Computed properties of ScPtNiSi2 (I4mm)

ScPtNiSi2 was built from LaPtNiSi2 (I4mm; itself made from LaPt2Si2 by substitution) by replacing La by Sc.

Structure relaxed by PBEsol in the program VASP. Relaxed separately: the machine-learned potential MACE-MPA-0.

Computing times, on virtual CPUs of a shared server
Method | k-points | One run
PBEsol (VASP) | 10×10×10 | 2.1 min on 2 CPUs
MACE-MPA-0 | n/a | under 1 s on 1 CPU
One run is the wall time to compute the 5-atom cell from scratch, at fixed geometry with those k-points, plus any analysis of its bands, orbitals and charges, which differs between methods.

The density of states is a broadened average over interpolated bands, and can be 20% or more from the value at the Fermi level itself. The properties listed below are for a state with no moment on Ni.

The crystal is tetragonal (I4mm). Its primitive cell in POSCAR format:
ScPtNiSi2
1.0
-3.7983 0 0
0 3.7983 0
1.8992 -1.8992 -5.1895
Si Ni Sc Pt
2 1 1 1
Direct
0.26 0.76 0.52
0.76 0.26 0.52
0.3772 0.3772 0.7544
0.9862 0.9862 0.9724
0.6166 0.6166 0.2332

At 0 K, MACE-MPA-0 finds no imaginary vibration in a supercell of 40 atoms.

Property | PBEsol | MACE-MPA-0
Formation energy (eV/atom) | −0.796 | −0.771
Volume per atom (Å³) | 14.97 | 15.23
Bulk modulus (GPa) | n/a | 136
Density of states at E_F (states/eV per atom) | 0.48 | n/a

It has no band gap in PBEsol.